Trigonal MoSnS2Te2 from first principles

This crystal was built from ZrSnS2Te2 (P-3m1; itself made from ZrTiS4 by substitution) by replacing Zr by Mo.

Method
VASP relaxed the cell in r2SCAN+rVV10, with PBE PAW potentials (S, Mo_sv, Sn_d, Te), a 500 eV cutoff, Gaussian smearing of 0.1 eV. A copy was also relaxed with rev-vdW-DF2 (VASP) and LDA (GPAW).

Computing times, on virtual CPUs of a shared Intel Xeon server
Method | k-points | One run
r2SCAN+rVV10 (VASP) | 11×11×3 | not given
rev-vdW-DF2 (VASP) | 11×11×3 | not given
LDA (GPAW) | 11×11×3 | 2.6 min on 2 CPUs
r2SCAN+rVV10 (VASP, second run) | 11×11×3 | not given
HSE06 (VASP) | 6×6×2 | not given
HSEsol (VASP) | 6×6×2 | not given
PBEsol+DMFT (w2dynamics) | 12×12×2 | not given
One run is the wall time to compute the 6-atom cell from scratch, at fixed geometry with those k-points, plus any analysis of its bands, orbitals and charges, which differs between methods. DMFT's k-points and times are for primitive cells, which can have fewer atoms, and one run covers its bands and all the iterations of its loop.

The cell's proportions changed by 43% as it relaxed. A machine-learned potential finds that this structure, once disturbed, distorts and gains at least 115 meV per atom. The formation energy's elemental references include the S8 molecule. Optical values are for the mean permittivity over polarisations, from direct transitions, broadened by 0.1 eV or more, and lack excitons, local fields and phonons. They have a k-mesh of their own (18×18×6), which can leave them a few per cent off. Free electrons have Gaussian fillings of 0.2 eV here, and an assumed damping of 0.1 eV. In tests on known metals, the reflectance of orange or red light was typically 5 points off, but up to 30 in coloured ones such as copper and gold. In tests on known crystals, the index and extinction at 193 nm were typically 0.1 off, and at times 0.6. A review of the runs doubts the reflectance at 589 nm, refractive index at 589 nm, extinction coefficient at 193 nm, formation energy and volume per atom from r2SCAN+rVV10 (VASP) and r2SCAN+rVV10 (VASP, second run), as the cell's symmetry or starting geometry may have kept it from a lower structure.

Structure
The crystal is trigonal (P-3m1). Its primitive cell in extended XYZ format, in Å:
6
Lattice="3.2242 0 0 -1.6121 2.7923 0 0 0 15.6822" pbc="T T T"
S 1.612 0.931 6.289
S 0 1.862 9.393
Mo 0 0 7.841
Sn 0 0 0
Te 1.612 0.931 12.611
Te 0 1.862 3.071

Stability
At 0 K, BEEF-vdW in the program VASP finds it unstable, with imaginary vibration at the zone centre (down to 36i cm⁻¹).

Properties
Formation energy (eV/atom): r2SCAN+rVV10 gives −0.242, rev-vdW-DF2 gives −0.294, LDA gives −0.328
Volume per atom (Å³): r2SCAN+rVV10 gives 23.53, rev-vdW-DF2 gives 23.22, LDA gives 21.67
Reflectance at 589 nm (%): r2SCAN+rVV10 gives 57.0, rev-vdW-DF2 gives 61.7
Refractive index at 589 nm: r2SCAN+rVV10 gives 2.60, rev-vdW-DF2 gives 2.70
Extinction coefficient at 193 nm: r2SCAN+rVV10 gives 2.13, rev-vdW-DF2 gives 1.91

It has no band gap in r2SCAN+rVV10. Dynamical mean-field theory (PBEsol+DMFT in w2dynamics; U = 3.2 eV and J = 0.53 eV on Mo d; a static U of 3 eV on S p and 2 eV on Te p) describes the paramagnet at 600 K. Such results depend on U and J, and some true Mott insulators stay metals. The paramagnet is a Fermi liquid. It has a mass enhancement of 1.1 and no large unscreened d moment.